Relaxed structures from a DFT study of Hf on Ga's site in GaN (P63mc)

They can include metastable forms and reference structures, such as a clean host or a free molecule. Learned potentials proposed many of the starting structures, and made any amorphous part.

A periodic cell (Ga35HfN36, charge +1), relaxed in r2SCAN:
72
Lattice="9.5516 0 0 4.7758 8.2719 0 0 0 10.3689" pbc="T T T"
Ga 3.235 1.849 0.008
Ga 6.329 1.847 0.008
Ga 4.784 4.599 0
Ga 7.941 4.634 0.009
Ga 11.179 4.631 0.008
Ga 6.395 7.313 0.008
Ga 12.724 7.312 0.009
Ga 9.559 7.356 0
N 4.78 4.595 1.948
N 9.555 7.351 1.947
N 3.186 1.837 1.955
N 6.372 1.837 1.955
N 9.554 1.837 2.01
N 7.965 4.594 1.955
N 11.146 4.593 1.955
N 6.372 7.353 1.954
N 12.739 7.352 1.955
Ga 1.622 0.903 2.632
Ga 4.779 0.913 2.596
Ga 7.935 0.902 2.634
Ga 3.192 3.678 2.595
Ga 6.367 3.678 2.595
Ga 9.555 3.706 2.632
Ga 4.78 6.428 2.595
Ga 7.968 6.435 2.597
Ga 11.142 6.435 2.596
N 4.783 0.92 4.541
N 3.194 3.681 4.542
N 6.373 3.68 4.542
N 4.783 6.435 4.542
N 7.968 6.437 4.543
N 11.149 6.437 4.542
N 1.6 0.921 4.569
N 7.966 0.921 4.571
N 9.559 3.68 4.57
Ga 3.201 1.847 5.18
Ga 6.364 1.847 5.181
Ga 9.559 1.841 5.197
Ga 4.783 4.598 5.184
Ga 7.957 4.603 5.182
Ga 11.161 4.604 5.181
Ga 6.374 7.345 5.182
Ga 12.742 7.344 5.181
Ga 9.558 7.356 5.182
N 3.196 1.843 7.129
N 6.361 1.843 7.13
N 4.78 4.595 7.138
N 7.955 4.599 7.132
N 11.156 4.598 7.13
N 6.371 7.342 7.131
N 12.739 7.339 7.129
N 9.556 7.352 7.134
N 9.554 1.835 7.178
Ga 1.627 0.901 7.728
Ga 7.929 0.899 7.724
Ga 9.556 3.71 7.729
Ga 4.778 0.916 7.766
Ga 3.191 3.677 7.77
Ga 6.369 3.677 7.77
Ga 4.78 6.429 7.77
Ga 7.966 6.434 7.766
Ga 11.144 6.433 7.766
N 1.683 0.88 9.698
N 4.782 0.915 9.72
N 7.879 0.872 9.696
N 3.193 3.68 9.728
N 6.379 3.678 9.728
N 9.565 3.77 9.698
N 4.784 6.441 9.728
N 7.974 6.438 9.719
N 11.145 6.437 9.72
Hf 9.552 1.835 10.33

A periodic cell (Ga69HfN70, charge +1), relaxed in r2SCAN:
140
Lattice="9.5516 5.5146 -5.1844 3.1839 11.0292 5.1844 11.1435 -2.7573 5.1844" pbc="T T T"
N 7.957 4.595 -3.229
N 11.143 4.597 -3.23
N 9.55 7.353 -3.188
Ga 6.362 3.671 -2.583
Ga 9.551 3.674 -2.586
Ga 7.93 6.417 -2.558
Ga 11.171 6.418 -2.556
N 1.675 0.874 -0.664
N 6.368 3.675 -0.633
N 9.55 3.679 -0.637
N 12.73 3.677 -0.637
N 15.896 3.67 -0.637
N 7.958 6.432 -0.626
N 11.147 6.432 -0.624
N 14.329 6.434 -0.631
N 9.553 9.193 -0.623
N 12.737 9.191 -0.633
N 11.145 11.947 -0.631
Ga 3.243 1.843 0.01
Ga 6.383 1.839 0.008
Ga 9.55 1.841 -0.006
Ga 12.74 1.841 -0.006
Ga 4.783 4.599 0.009
Ga 7.959 4.592 0.009
Ga 11.141 4.59 0.008
Ga 14.314 4.597 0.007
Ga 17.453 4.599 0.008
Ga 6.364 7.353 0.009
Ga 9.552 7.353 0.009
Ga 12.739 7.357 0.012
Ga 15.916 7.358 0.007
Ga 7.955 10.11 0.008
Ga 11.149 10.111 0.012
Ga 14.329 10.111 0.008
Ga 12.739 12.862 0.007
N 12.746 1.848 1.949
N 4.771 -0.917 1.956
N 3.184 1.838 1.958
N 6.367 1.839 1.96
N 9.543 1.848 1.95
N 15.919 1.838 1.959
N 1.592 4.596 1.958
N 4.774 4.594 1.959
N 7.955 4.597 1.957
N 11.143 4.596 1.958
N 14.329 4.598 1.957
N 17.509 4.594 1.956
N 6.367 7.348 1.957
N 9.551 7.352 1.956
N 12.737 7.354 1.962
N 15.922 7.353 1.959
N 19.104 7.351 1.955
N 7.96 10.109 1.958
N 11.146 10.11 1.962
N 14.328 10.111 1.961
N 17.51 10.109 1.96
N 9.555 12.867 1.957
N 12.738 12.869 1.96
N 15.918 12.867 1.96
Ga 11.145 0.96 2.548
Ga 4.781 0.917 2.603
Ga 7.957 0.921 2.592
Ga 14.329 0.92 2.592
Ga 3.187 3.678 2.604
Ga 6.367 3.678 2.599
Ga 9.547 3.688 2.592
Ga 12.737 3.686 2.595
Ga 15.912 3.674 2.602
Ga 4.776 6.432 2.6
Ga 7.96 6.434 2.597
Ga 11.143 6.435 2.596
Ga 14.329 6.435 2.596
Ga 17.509 6.434 2.598
Ga 20.695 6.465 2.629
Ga 6.376 9.181 2.592
Ga 9.553 9.19 2.596
Ga 12.738 9.192 2.601
Ga 15.918 9.192 2.6
Ga 19.102 9.195 2.598
Ga 7.969 11.944 2.595
Ga 11.146 11.948 2.596
Ga 14.328 11.946 2.6
Ga 17.511 11.948 2.595
Ga 15.922 14.702 2.598
N 9.47 -1.886 4.52
N 7.964 0.917 4.549
N 14.327 0.917 4.55
N 11.146 1.011 4.52
N 9.546 3.697 4.546
N 12.744 3.698 4.548
N 7.964 6.435 4.549
N 11.145 6.436 4.548
N 14.332 6.436 4.547
N 17.514 6.429 4.547
N 3.185 9.194 4.55
N 6.385 9.174 4.546
N 9.555 9.189 4.548
N 19.103 9.184 4.547
N 7.984 11.943 4.548
N 11.149 11.949 4.547
N 17.511 11.947 4.547
N 20.679 11.93 4.547
N 6.369 3.677 4.551
N 15.919 3.675 4.552
N 4.777 6.433 4.551
N 12.741 9.192 4.561
N 15.918 9.192 4.56
N 14.329 11.945 4.56
Hf 11.143 -0.921 5.143
Ga 9.521 1.887 5.192
Ga 12.769 1.886 5.195
Ga 7.953 4.606 5.191
Ga 11.145 4.605 5.189
Ga 14.336 4.607 5.193
Ga 6.374 7.341 5.191
Ga 12.737 7.348 5.179
Ga 15.921 7.349 5.179
Ga 9.554 7.354 5.188
Ga 4.804 10.058 5.192
Ga 7.969 10.105 5.189
Ga 11.141 10.113 5.179
Ga 14.329 10.11 5.2
Ga 17.516 10.112 5.178
Ga 20.691 10.097 5.192
Ga 22.261 12.815 5.193
Ga 19.095 12.863 5.191
N 11.143 4.59 7.14
N 14.328 4.595 7.145
N 12.732 7.338 7.135
N 15.923 7.34 7.134
N 9.551 7.352 7.141
N 11.129 10.114 7.135
N 17.525 10.114 7.134
N 14.327 10.11 7.188
Ga 12.698 9.169 7.732
Ga 15.955 9.171 7.733
Ga 12.736 3.682 7.787
Ga 11.134 6.425 7.779
Ga 14.328 6.43 7.777
Ga 9.54 9.187 7.779

A periodic cell (Ga35HfN36, charge +1), relaxed in HSE06:
72
Lattice="9.5516 0 0 4.7758 8.2719 0 0 0 10.3689" pbc="T T T"
Ga 3.23 1.846 0.006
Ga 6.331 1.844 0.007
Ga 7.947 4.633 0.005
Ga 11.174 4.629 0.006
Ga 6.396 7.319 0.005
Ga 12.723 7.315 0.006
Ga 9.559 7.355 0.001
N 4.78 4.594 1.947
N 3.185 1.837 1.954
N 6.372 1.837 1.955
N 9.553 1.836 2.001
N 7.964 4.593 1.953
N 11.146 4.592 1.954
N 6.371 7.353 1.953
N 9.554 7.351 1.951
N 12.739 7.352 1.954
Ga 1.62 0.904 2.628
Ga 4.778 0.915 2.597
Ga 7.936 0.903 2.63
Ga 3.192 3.678 2.595
Ga 6.367 3.678 2.596
Ga 9.555 3.704 2.629
Ga 4.78 6.428 2.595
Ga 7.966 6.434 2.597
Ga 11.143 6.434 2.597
N 4.784 0.92 4.543
N 3.194 3.681 4.542
N 6.375 3.681 4.543
N 4.785 6.435 4.542
N 7.97 6.438 4.543
N 11.15 6.437 4.543
N 1.601 0.921 4.566
N 7.965 0.92 4.567
N 9.56 3.68 4.567
Ga 3.201 1.847 5.18
Ga 6.365 1.848 5.18
Ga 9.559 1.841 5.195
Ga 4.784 4.599 5.183
Ga 7.959 4.604 5.181
Ga 11.161 4.603 5.18
Ga 6.376 7.345 5.181
Ga 12.744 7.343 5.18
Ga 9.56 7.356 5.185
N 3.197 1.844 7.129
N 6.359 1.844 7.13
N 4.78 4.595 7.138
N 7.954 4.599 7.132
N 11.158 4.599 7.13
N 6.371 7.34 7.131
N 12.738 7.338 7.129
N 9.555 7.352 7.139
N 9.553 1.835 7.18
Ga 1.629 0.9 7.724
Ga 7.927 0.897 7.722
Ga 9.556 3.712 7.726
Ga 4.778 0.916 7.77
Ga 3.191 3.678 7.773
Ga 6.368 3.677 7.773
Ga 4.78 6.429 7.772
Ga 7.965 6.433 7.77
Ga 11.145 6.432 7.77
N 1.671 0.888 9.697
N 4.781 0.917 9.726
N 7.889 0.877 9.697
N 3.191 3.679 9.732
N 6.382 3.677 9.732
N 9.565 3.757 9.698
N 4.785 6.444 9.732
N 7.973 6.439 9.724
N 11.145 6.436 9.725
Hf 9.55 1.833 10.331
Ga 4.785 4.6 10.367

A periodic cell (Ga35HfN36, net moment 1 μB), relaxed in HSE06:
72
Lattice="9.5516 0 0 4.7758 8.2719 0 0 0 10.3689" pbc="T T T"
Ga 3.231 1.849 0.008
Ga 6.328 1.847 0.009
Ga 4.784 4.599 -0.001
Ga 7.942 4.632 0.007
Ga 11.176 4.627 0.007
Ga 6.394 7.315 0.006
Ga 12.724 7.313 0.008
Ga 9.558 7.355 0.001
N 4.781 4.596 1.949
N 3.187 1.838 1.956
N 6.372 1.838 1.956
N 9.554 1.836 2.002
N 7.965 4.595 1.955
N 11.148 4.594 1.956
N 6.373 7.353 1.954
N 9.556 7.353 1.95
N 12.74 7.352 1.955
Ga 1.623 0.903 2.628
Ga 4.779 0.914 2.598
Ga 7.936 0.902 2.629
Ga 3.193 3.679 2.595
Ga 6.368 3.679 2.595
Ga 9.556 3.705 2.627
Ga 4.78 6.429 2.595
Ga 7.968 6.435 2.598
Ga 11.144 6.434 2.598
N 4.782 0.918 4.544
N 3.193 3.68 4.543
N 6.373 3.68 4.543
N 4.783 6.434 4.543
N 7.969 6.437 4.544
N 11.148 6.437 4.544
N 1.6 0.92 4.566
N 7.964 0.919 4.567
N 9.558 3.679 4.566
Ga 3.2 1.847 5.179
Ga 6.365 1.846 5.18
Ga 9.558 1.839 5.194
Ga 4.783 4.598 5.183
Ga 7.958 4.602 5.181
Ga 11.16 4.602 5.18
Ga 6.375 7.344 5.18
Ga 12.742 7.343 5.181
Ga 9.559 7.355 5.185
N 3.198 1.845 7.128
N 6.361 1.845 7.13
N 4.781 4.596 7.137
N 7.955 4.601 7.131
N 11.157 4.6 7.13
N 6.373 7.342 7.13
N 12.739 7.341 7.13
N 9.556 7.353 7.138
N 9.555 1.836 7.177
Ga 1.629 0.902 7.725
Ga 7.93 0.9 7.724
Ga 9.557 3.71 7.726
Ga 4.779 0.917 7.769
Ga 3.192 3.678 7.771
Ga 6.369 3.678 7.772
Ga 4.78 6.43 7.771
Ga 7.966 6.434 7.769
Ga 11.145 6.433 7.769
N 1.678 0.883 9.696
N 4.78 0.916 9.724
N 7.883 0.876 9.699
N 3.191 3.679 9.729
N 6.378 3.677 9.73
N 9.562 3.761 9.698
N 4.783 6.441 9.729
N 7.972 6.438 9.722
N 11.144 6.435 9.724
Hf 9.554 1.831 10.329

A periodic cell (Ga35HfN36, charge +1), relaxed in DD-RSH-CAM:
72
Lattice="9.5516 0 0 4.7758 8.2719 0 0 0 10.3689" pbc="T T T"
Ga 3.23 1.845 0.005
Ga 6.331 1.843 0.006
Ga 7.947 4.634 0.004
Ga 11.174 4.63 0.005
Ga 6.397 7.319 0.004
Ga 12.722 7.315 0.005
Ga 9.559 7.355 0.001
N 4.779 4.594 1.947
N 3.184 1.837 1.955
N 6.372 1.837 1.955
N 9.553 1.836 2.002
N 7.964 4.593 1.953
N 11.145 4.591 1.954
N 6.37 7.353 1.953
N 9.554 7.351 1.951
N 12.739 7.352 1.954
Ga 1.62 0.904 2.629
Ga 4.778 0.915 2.596
Ga 7.936 0.903 2.631
Ga 3.192 3.678 2.595
Ga 6.367 3.678 2.595
Ga 9.555 3.704 2.63
Ga 4.78 6.428 2.595
Ga 7.966 6.434 2.596
Ga 11.143 6.434 2.596
N 4.784 0.92 4.543
N 3.195 3.681 4.543
N 6.375 3.681 4.543
N 4.785 6.435 4.543
N 7.97 6.438 4.543
N 11.15 6.438 4.543
N 1.601 0.921 4.568
N 7.966 0.921 4.569
N 9.56 3.68 4.569
Ga 3.201 1.847 5.179
Ga 6.365 1.848 5.179
Ga 9.559 1.841 5.196
Ga 4.784 4.598 5.183
Ga 7.959 4.604 5.181
Ga 11.161 4.603 5.18
Ga 6.376 7.345 5.18
Ga 12.744 7.343 5.179
Ga 9.56 7.356 5.184
N 3.197 1.844 7.129
N 6.359 1.844 7.13
N 4.78 4.595 7.139
N 7.953 4.599 7.132
N 11.158 4.599 7.13
N 6.371 7.34 7.131
N 12.738 7.337 7.13
N 9.555 7.351 7.139
N 9.553 1.835 7.183
Ga 1.63 0.9 7.723
Ga 7.926 0.897 7.721
Ga 9.557 3.713 7.725
Ga 4.778 0.916 7.769
Ga 3.191 3.678 7.772
Ga 6.368 3.677 7.772
Ga 4.78 6.43 7.771
Ga 7.965 6.433 7.769
Ga 11.144 6.433 7.769
N 1.669 0.888 9.697
N 4.781 0.916 9.725
N 7.891 0.878 9.697
N 3.191 3.679 9.732
N 6.383 3.677 9.733
N 9.565 3.755 9.698
N 4.785 6.445 9.733
N 7.973 6.439 9.724
N 11.145 6.436 9.725
Hf 9.55 1.833 10.331
Ga 4.785 4.6 10.366

A periodic cell (Ga35HfN36, net moment 1 μB), relaxed in DD-RSH-CAM:
72
Lattice="9.5516 0 0 4.7758 8.2719 0 0 0 10.3689" pbc="T T T"
Ga 3.232 1.848 0.007
Ga 6.328 1.846 0.008
Ga 7.942 4.633 0.006
Ga 11.176 4.628 0.007
Ga 6.394 7.315 0.006
Ga 12.723 7.313 0.007
Ga 9.558 7.355 0
N 4.781 4.596 1.949
N 3.187 1.838 1.957
N 6.372 1.837 1.957
N 9.554 1.836 2.004
N 7.965 4.595 1.955
N 11.147 4.594 1.956
N 6.372 7.354 1.955
N 9.556 7.353 1.951
N 12.74 7.353 1.956
Ga 1.623 0.903 2.628
Ga 4.779 0.914 2.597
Ga 7.936 0.902 2.63
Ga 3.193 3.679 2.595
Ga 6.368 3.679 2.595
Ga 9.556 3.705 2.627
Ga 4.78 6.429 2.594
Ga 7.968 6.436 2.597
Ga 11.144 6.434 2.597
N 4.783 0.918 4.544
N 3.193 3.68 4.543
N 6.374 3.68 4.543
N 4.783 6.434 4.543
N 7.969 6.437 4.545
N 11.148 6.437 4.544
N 1.6 0.92 4.568
N 7.964 0.919 4.569
N 9.559 3.68 4.567
Ga 3.2 1.847 5.178
Ga 6.365 1.846 5.18
Ga 9.558 1.839 5.193
Ga 4.783 4.598 5.182
Ga 7.958 4.602 5.18
Ga 11.16 4.602 5.18
Ga 6.375 7.344 5.18
Ga 12.742 7.343 5.18
Ga 9.559 7.355 5.184
N 3.198 1.844 7.128
N 6.361 1.844 7.13
N 4.781 4.596 7.137
N 7.955 4.6 7.131
N 11.157 4.6 7.13
N 6.373 7.342 7.13
N 12.738 7.34 7.131
N 9.556 7.353 7.139
N 9.555 1.836 7.178
Ga 1.629 0.901 7.723
Ga 7.93 0.9 7.723
Ga 9.557 3.711 7.725
Ga 4.779 0.917 7.768
Ga 3.192 3.678 7.771
Ga 6.369 3.678 7.772
Ga 4.78 6.431 7.77
Ga 7.966 6.434 7.768
Ga 11.145 6.433 7.769
N 1.677 0.883 9.696
N 4.78 0.916 9.724
N 7.885 0.877 9.699
N 3.191 3.679 9.729
N 6.378 3.677 9.731
N 9.562 3.76 9.698
N 4.783 6.442 9.73
N 7.972 6.438 9.723
N 11.144 6.436 9.724
Hf 9.555 1.831 10.329
Ga 4.784 4.599 10.367
